Relaxed structures: Ti6CrSb2

Hydrostatic pressure was applied to Ti6CrSb2. The atoms and the lattice relaxed at each pressure.

Ti6CrSb2 (Amm2), at 3 GPa, relaxed in PBEsol (VASP):
{"group": "Amm2", "cell": {"a": 3.343, "b": 12.516, "c": 7.212}, "sites": [["Cr", "2a", 0, 0, 0.3828], ["Sb", "4e", 0.5, 0.1665, 0.8845], ["Ti", "2a", 0, 0, 0.0005], ["Ti", "2b", 0.5, 0, 0.6256], ["Ti", "4d", 0, 0.1923, 0.5766], ["Ti", "4e", 0.5, 0.1211, 0.2642]]}

Ti6CrSb2 (Amm2), at 6 GPa, relaxed in PBEsol (VASP):
{"group": "Amm2", "cell": {"a": 3.311, "b": 12.441, "c": 7.173}, "sites": [["Cr", "2a", 0, 0, 0.3833], ["Sb", "4e", 0.5, 0.1665, 0.8845], ["Ti", "2a", 0, 0, 0.9997], ["Ti", "2b", 0.5, 0, 0.6265], ["Ti", "4d", 0, 0.1926, 0.5769], ["Ti", "4e", 0.5, 0.1214, 0.2636]]}

Ti6CrSb2 (Amm2), at 9 GPa, relaxed in PBEsol (VASP):
{"group": "Amm2", "cell": {"a": 3.28, "b": 12.374, "c": 7.141}, "sites": [["Cr", "2a", 0, 0, 0.384], ["Sb", "4e", 0.5, 0.1666, 0.8844], ["Ti", "2a", 0, 0, 0.9991], ["Ti", "2b", 0.5, 0, 0.6275], ["Ti", "4d", 0, 0.1927, 0.5771], ["Ti", "4e", 0.5, 0.1216, 0.263]]}

Ti6CrSb2 (Amm2), at 12 GPa, relaxed in PBEsol (VASP):
{"group": "Amm2", "cell": {"a": 3.242, "b": 12.332, "c": 7.118}, "sites": [["Cr", "2a", 0, 0, 0.3841], ["Sb", "4e", 0.5, 0.1666, 0.8844], ["Ti", "2a", 0, 0, 0.9993], ["Ti", "2b", 0.5, 0, 0.6285], ["Ti", "4d", 0, 0.1926, 0.577], ["Ti", "4e", 0.5, 0.1221, 0.2624]]}
